VFe2Ge (I4/mmm)

VFe2Ge was built from VNi2Ge (I4/mmm) by replacing Ni by Fe.

PBEsol: plane-wave DFT (VASP), gave the structure
PET-OMat-S: machine-learned potential, relaxed for itself
OFR2: meta-GGA DFT (VASP), at the PBEsol geometry

Computing times, on virtual CPUs of a shared Intel Xeon server
Method | k-points | One run
PBEsol (VASP) | 14×14×14 | not given
OFR2 (VASP) | 14×14×14 | not given
RPA@PBEsol (VASP) | n/a | not given
PET-OMat-S | n/a | under 1 s on 1 CPU
PBEsol+DMFT (w2dynamics) | 18×18×18 | 14 min on 8 CPUs
One run is the wall time to compute the 4-atom cell from scratch, at fixed geometry with those k-points, plus any analysis of its bands, orbitals and charges, which differs between methods. The RPA's time for a cell covers about twenty starts of its program, on the primitive cell and several k-meshes, which count as one run. DMFT's k-points and times are for primitive cells, which can have fewer atoms, and one run covers its bands and all the iterations of its loop.

The cell's proportions changed by 24% as it relaxed. The Fermi velocity is from interpolated bands, which at times puts it 10 to 20% too low. OFR2 is an orbital-free form of r2SCAN, made for metals, which takes the density's Laplacian in place of the kinetic energy density. The density of states is a broadened average over interpolated bands, and can be 20% or more from the value at the Fermi level itself. Bulk VFe2Ge was computed with parallel spins. At its relaxed geometry under PBEsol, the lower of two antiparallel starts ends about 30 meV per magnetic atom higher, and no other order was tried.

Property | PBEsol | PET-OMat-S | OFR2
Formation energy (eV/atom) | −0.338 | −0.251 | n/a
Spin moment per atom (μB) | 0.21 | n/a | 0.23
Volume per atom (Å³) | 11.29 | 11.70 | n/a
Bulk modulus (GPa) | n/a | 230 | n/a
Density of states at E_F (states/eV per atom) | 0.77 | n/a | 0.59
Mean Fermi velocity (10⁵ m/s) | 1.8 | n/a | 1.8

It has no band gap in PBEsol, and the states at the Fermi level are mainly Fe d and V d. Dynamical mean-field theory (PBEsol+DMFT in w2dynamics; U = 6.6 eV and J = 0.82 eV on Fe d; U = 4.9 eV and J = 0.64 eV on V d) describes the paramagnet at 600 K. Such results depend on U and J. The paramagnet is a metal whose quasiparticles are damped, so its mass enhancement is rough. It has a mass enhancement of 1.9 and no large unscreened d moment.

At 0 K, PET-OMat-S finds no imaginary vibration in a supercell of 32 atoms. The RPA's numerical error is about 5 meV per atom in a crystal with a clear gap and 15 in one without (40 in a magnetic metal), or at times three times that, so it doesn't resolve smaller differences. Its formation energies count from magnetic elements whose own energies can be 0.1 to 0.2 eV per atom off. In RPA@PBEsol (VASP), at the PBEsol geometry and so with some strain energy, this crystal's formation energy from the elements is −0.214 eV/atom.

Tetragonal, I4/mmm (No. 139), with a = 3.920 Å, c = 5.877 Å
V 2a (0, 0, 0)
Fe 4d (0, 1/2, 1/4)
Ge 2b (0, 0, 1/2)